Trigonal CdMg3S2Te2 from first principles

CdMg3S2Te2 was derived from CdHg3S2Te2 (R3m; itself made from HgTe by substitution) by replacing Hg by Mg.

VASP relaxed the cell in r2SCAN, with PBE PAW potentials (Mg, S, Cd, Te), a 450 eV cutoff, Gaussian smearing of 0.02 eV. That geometry also served for the hybrid HSE06 (VASP). A copy was also relaxed with PBEsol (VASP).

Computing times, on virtual CPUs of a shared Intel Xeon server
Method | k-points | One run
r2SCAN (VASP) | 7×7×7 | 4.5 min on 2 CPUs
PBEsol (VASP) | 7×7×7 | 2.5 min on 1 CPU
MS2 (VASP) | 7×7×7 | 27 min on 1 CPU
HSE06 (VASP) | 4×4×4 | 2 min on 12 CPUs
B3LYP (VASP) | 4×4×4 | 1.9 min on 12 CPUs
One run is the wall time to compute the 8-atom cell from scratch, at fixed geometry with those k-points, plus any analysis of its bands, orbitals and charges, which differs between methods.

Spin-orbit coupling is left out of the properties listed below, though the crystal holds Te. The formation energy's elemental references include the S8 molecule.

data_CdMg3S2Te2
_symmetry_space_group_name_H-M 'R3m'
_symmetry_Int_Tables_number 160
_cell_length_a 4.295
_cell_length_b 4.295
_cell_length_c 42.36
_cell_angle_alpha 90
_cell_angle_beta 90
_cell_angle_gamma 120
loop_
_atom_site_label
_atom_site_fract_x
_atom_site_fract_y
_atom_site_fract_z
S1 0 0 0.568
S2 0 0 0.3078
Cd1 0 0 0.7511
Te1 0 0 0.0556
Te2 0 0 0.8173
Mg1 0 0 0.9898
Mg2 0 0 0.5103
Mg3 0 0 0.2502

Band gap (eV): r2SCAN gives 1.30, HSE06 gives 1.58, PBEsol gives 0.72
Formation energy (eV/atom): r2SCAN gives −1.151, PBEsol gives −0.937
Volume per atom (Å³): r2SCAN gives 28.20, PBEsol gives 27.84
Harmonic-mean electron mass (m_e): r2SCAN gives 0.210, PBEsol gives 0.164
Harmonic-mean hole mass (m_e): r2SCAN gives 0.37, PBEsol gives 0.31

In r2SCAN the gap is direct; the valence edge is mainly Te p. The hybrid B3LYP in the program VASP disagrees on the band gap, giving 2.00 eV. LMBJ in the program VASP has no result, as it failed a test of convergence.

At 0 K, the machine-learned potential SevenNet-0 finds no imaginary vibration in a supercell of 32 atoms.